CaMg5P4 (P-3m1)

The starting structure is a calculated one, made by putting other elements into a structure from the Materials Project or the Crystallography Open Database and relaxing it with the learned potential PET-OMat.

Structure relaxed by HSE06 in our DFT code. Relaxed separately: r2SCAN (our DFT code).

Computing times, on virtual CPUs of a shared AMD EPYC server
Method | k-points | One run
HSE06 (our DFT code) | 7×7×2 | 54 s on 2 CPUs
HSE06 (VASP) | 5×5×2 | not given
r2SCAN (our DFT code) | 7×7×2 | 23 s on 1 CPU
r2SCAN+D4 (VASP) | 7×7×2 | not given
HSE12s (VASP) | 4×4×1 | not given
One run is the wall time to compute the 10-atom cell from scratch, at fixed geometry with those k-points, plus any analysis of its bands, orbitals and charges, which differs between methods. Semilocal runs correct the energies, forces and stresses of HSE06 (VASP) for a coarse k-mesh, and a single run's time leaves them out.

The formation energy's elemental references include orthorhombic P.

Band gap (eV): HSE06 gives 1.95, r2SCAN gives 1.67
Formation energy (eV/atom): HSE06 gives −0.912, r2SCAN gives −0.963
Volume per atom (Å³): HSE06 gives 20.43, r2SCAN gives 20.49

In HSE06 the gap is indirect; the valence edge is mainly P p. PBEsol in our DFT code disagrees on the band gap, giving 1.14 eV. LDA in the program VASP disagrees on the band gap, giving 1.16 eV.

At 0 K, PBEsol in our DFT code finds no imaginary vibration at the zone centre.

The crystal is trigonal (P-3m1). Its primitive cell in JSON:
{"lattice_angstrom": [[2.0931, -3.6253, 0.0], [2.0931, 3.6253, 0.0], [0.0, 0.0, 13.4635]], "species": ["Mg", "Mg", "Mg", "Mg", "Mg", "P", "P", "P", "P", "Ca"], "fractional": [[0.0, 0.0, 0.5], [0.6667, 0.3333, 0.1897], [0.3333, 0.6667, 0.8103], [0.6667, 0.3333, 0.6704], [0.3333, 0.6667, 0.3296], [0.6667, 0.3333, 0.3871], [0.3333, 0.6667, 0.6129], [0.6667, 0.3333, 0.8683], [0.3333, 0.6667, 0.1317], [0.0, 0.0, 0.0]]}